Relaxed structures: V2CoNiSi2

In V2CoNiSi2, one V atom in 8 was replaced by Cr, Nb or Ta. All runs used one cell of 24 atoms, in which the atoms and the lattice relaxed.

V2CoNiSi2 (P-4m2), spin-polarized, relaxed in r2SCAN (doubtful):
{"group": "P-4m2", "cell": {"a": 3.831, "c": 5.41}, "sites": [["Co", "1a", 0, 0, 0], ["Ni", "1c", 0.5, 0.5, 0.5], ["Si", "2g", 0, 0.5, 0.7458], ["V", "2g", 0, 0.5, 0.2411]]}

Cr substituting for V in V2CoNiSi2 (P-4m2), 1 in 8, spin-polarized, relaxed in PBE:
24
Lattice="7.7137 0 0 0 -7.6987 0 -3.8569 -3.8494 -5.455" pbc="T T T"
Co -3.78 -7.699 -5.404
Co -0.077 -7.699 -5.404
V -0.005 -9.615 -4.131
V 3.861 -9.615 -4.131
Si -1.928 -7.699 -4.079
Si 1.928 -7.699 -4.119
V -0.005 -5.783 -4.131
V 3.861 -5.783 -4.131
Si -1.928 -3.849 -4.067
Si 1.928 -3.849 -4.087
Ni -1.928 -9.565 -2.771
Ni -1.928 -5.832 -2.771
Ni 1.928 -9.608 -2.721
Ni 1.928 -5.789 -2.721
Si -0.019 -5.756 -1.368
Si 3.876 -5.756 -1.368
Si -0.019 -1.942 -1.368
Si 3.876 -1.942 -1.368
V 1.928 -7.699 -1.325
V 5.785 -7.699 -1.328
V 1.928 -3.849 -1.316
Cr 5.785 -3.849 -1.328
Co 0.011 -7.699 -0.01
Co 3.846 -7.699 -0.01

Cr substituting for V in V2CoNiSi2 (P-4m2), 1 in 8, spin-polarized, relaxed in r2SCAN:
24
Lattice="7.6675 0 0 0 -7.6488 0 -3.8337 -3.8244 -5.4204" pbc="T T T"
Co -3.738 -7.649 -5.355
Co -0.096 -7.649 -5.355
V -0.008 -9.549 -4.102
V 3.842 -9.549 -4.102
Si -1.917 -7.649 -4.052
Si 1.917 -7.649 -4.096
V -0.008 -5.749 -4.102
V 3.842 -5.749 -4.102
Si 1.917 -3.824 -4.063
Si -1.917 -3.824 -4.043
Ni -1.917 -9.487 -2.763
Ni -1.917 -5.811 -2.763
Ni 1.917 -9.546 -2.704
Ni 1.917 -5.752 -2.704
Si -0.018 -5.719 -1.359
Si 3.851 -5.719 -1.359
Si -0.018 -1.93 -1.359
Si 3.851 -1.93 -1.359
V 1.917 -7.649 -1.319
V 5.751 -7.649 -1.327
V 1.917 -3.824 -1.304
Cr 5.751 -3.824 -1.33
Co 0.014 -7.649 -0.012
Co 3.82 -7.649 -0.012

Nb substituting for V in V2CoNiSi2 (P-4m2), 1 in 8, spin-polarized, relaxed in PBE:
24
Lattice="7.7484 0 0 0 -7.7368 0 -3.8742 -3.8684 -5.4813" pbc="T T T"
Co -3.839 -7.737 -5.461
Co -0.035 -7.737 -5.461
Co 0.006 -3.868 -5.477
Co 3.868 -3.868 -5.477
V 0.001 -9.673 -4.158
V 3.873 -9.673 -4.158
V 0.001 -5.801 -4.158
V 3.873 -5.801 -4.158
Si -1.937 -7.737 -4.093
Si 1.937 -7.737 -4.06
Si -1.937 -3.868 -4.137
Si 1.937 -3.868 -4.102
Ni -1.937 -9.649 -2.759
Ni -1.937 -5.825 -2.759
Ni 1.937 -5.791 -2.747
Ni 1.937 -1.946 -2.747
Si 0.029 -5.828 -1.383
Si 3.845 -5.828 -1.383
Si 0.029 -1.909 -1.383
Si 3.845 -1.909 -1.383
V 1.937 -7.737 -1.323
V 5.811 -7.737 -1.318
V 1.937 -3.868 -1.318
Nb 5.811 -3.868 -1.335

Nb substituting for V in V2CoNiSi2 (P-4m2), 1 in 8, spin-polarized, relaxed in r2SCAN (doubtful):
24
Lattice="7.7155 0 0 0 -7.6926 0 -3.8577 -3.8463 -5.4437" pbc="T T T"
Co -3.825 -7.693 -5.422
Co -0.033 -7.693 -5.422
V 0.003 -9.617 -4.132
V 3.855 -9.617 -4.132
Si -1.929 -7.693 -4.057
V 0.003 -5.769 -4.132
V 3.855 -5.769 -4.132
Si -1.929 -3.846 -4.101
Si 1.929 -3.846 -4.063
Si 1.929 -7.693 -4.026
Ni 1.929 -9.618 -2.733
Ni 5.787 -9.59 -2.72
Ni 1.929 -5.767 -2.733
Ni 5.787 -5.795 -2.72
Si 0.035 -5.793 -1.385
Si 3.823 -5.793 -1.385
Si 0.035 -1.899 -1.385
Si 3.823 -1.899 -1.385
V 1.929 -7.693 -1.313
V 5.787 -7.693 -1.314
V 1.929 -3.846 -1.303
Nb 5.787 -3.846 -1.324
Co 3.868 -7.693 -0.003
Co 7.706 -7.693 -0.003

Ta substituting for V in V2CoNiSi2 (P-4m2), 1 in 8, spin-polarized, relaxed in PBE:
24
Lattice="7.7502 0 0 0 -7.7374 0 -3.8751 -3.8687 -5.4827" pbc="T T T"
Co -3.837 -7.737 -5.462
Co -0.038 -7.737 -5.462
Co 0.007 -3.869 -5.478
Co 3.868 -3.869 -5.478
V 0.001 -9.674 -4.159
V 3.874 -9.674 -4.159
V 0.001 -5.801 -4.159
V 3.874 -5.801 -4.159
Si -1.938 -7.737 -4.092
Si 1.938 -7.737 -4.066
Si -1.938 -3.869 -4.136
Si 1.938 -3.869 -4.104
Ni -1.938 -9.652 -2.759
Ni -1.938 -5.823 -2.759
Ni 1.938 -5.789 -2.749
Ni 1.938 -1.948 -2.749
Si 0.027 -5.825 -1.383
Si 3.848 -5.825 -1.383
Si 0.027 -1.912 -1.383
Si 3.848 -1.912 -1.383
V 1.938 -7.737 -1.324
V 5.813 -7.737 -1.318
V 1.938 -3.869 -1.318
Ta 5.813 -3.869 -1.339

Ta substituting for V in V2CoNiSi2 (P-4m2), 1 in 8, spin-polarized, relaxed in r2SCAN (doubtful):
24
Lattice="7.7159 0 0 0 -7.691 0 -3.858 -3.8455 -5.4434" pbc="T T T"
Co -3.823 -7.691 -5.421
Co -0.035 -7.691 -5.421
V 0.003 -9.615 -4.131
V 3.855 -9.615 -4.131
Si -1.929 -7.691 -4.055
V 0.003 -5.767 -4.131
V 3.855 -5.767 -4.131
Si -1.929 -3.845 -4.097
Si 1.929 -3.845 -4.063
Si 1.929 -7.691 -4.032
Ni 1.929 -9.617 -2.733
Ni 5.787 -9.591 -2.72
Ni 1.929 -5.765 -2.733
Ni 5.787 -5.791 -2.72
Si 0.032 -5.788 -1.385
Si 3.826 -5.788 -1.385
Si 0.032 -1.903 -1.385
Si 3.826 -1.903 -1.385
V 1.929 -7.691 -1.313
V 5.787 -7.691 -1.314
V 1.929 -3.845 -1.304
Ta 5.787 -3.845 -1.326
Co 3.868 -7.691 -0.003
Co 7.706 -7.691 -0.003
